Trigonal YSc3Ru6Ni2 from first principles

This crystal was derived from Sc2Ru3Ni (R-3m) by replacing 25% of the Sc by Y in an ordered pattern.

Method
Structure relaxed by r2SCAN in the program VASP. Relaxed separately: PBEsol (VASP) and the machine-learned potential MACE-MPA-0.

Computing times, on virtual CPUs of a shared Intel Xeon server
Method | k-points | One run
r2SCAN (VASP) | 7×7×7 | not given
r2SCAN (GPAW) | 7×7×7 | 42 min on 8 CPUs
PBEsol (VASP) | 7×7×7 | not given
MACE-MPA-0 | n/a | under 1 s on 1 CPU
One run is the wall time to compute the 12-atom cell from scratch, at fixed geometry with those k-points, plus any analysis of its bands, orbitals and charges, which differs between methods.

The properties listed below are for a state with no moment on Ni. The density of states is a broadened average over interpolated bands, and can be 20% or more from the value at the Fermi level itself. The k-mesh alone can make changes of about 3% in the density of states, so its trend here is hardly resolved.

Structure
The crystal is trigonal (R3m). Its primitive cell in fractional coordinates:
a, b, c = 5.124, 5.124, 8.903 Å; α, β, γ = 106.73°, 90°, 60°
Y 0.1881 0.6239 0.4358
Sc 0.6884 0.6233 0.9349
Sc 0.3128 0.3743 0.0615
Sc 0.8096 0.3808 0.5712
Ni 0.0002 0.9995 0.9993
Ni 0.4997 0.0007 0.501
Ru 0.7476 0.003 0.7536
Ru 0.2522 0.9965 0.2451
Ru 0.2494 0.003 0.7536
Ru 0.7513 0.9965 0.2451
Ru 0.2494 0.5012 0.7536
Ru 0.7513 0.4974 0.2451

Properties
Method | Formation energy (eV/atom) | Volume per atom (Å³) | Bulk modulus (GPa) | Density of states within 0.4 eV of E_F (states/eV per atom)
r2SCAN | −0.412 | 15.91 | n/a | 0.79
PBEsol | −0.371 | 15.55 | n/a | 0.85
MACE-MPA-0 | −0.376 | 16.32 | 164 | n/a

It has no band gap in r2SCAN, and the states at the Fermi level are mainly Ru d.

Stability
At 0 K, MACE-MPA-0 finds no imaginary vibration in a supercell of 48 atoms. Its r2SCAN energy of mixing from Sc2Ru3Ni and Y2Ru3Ni in the R-3m structure is +6 meV/atom.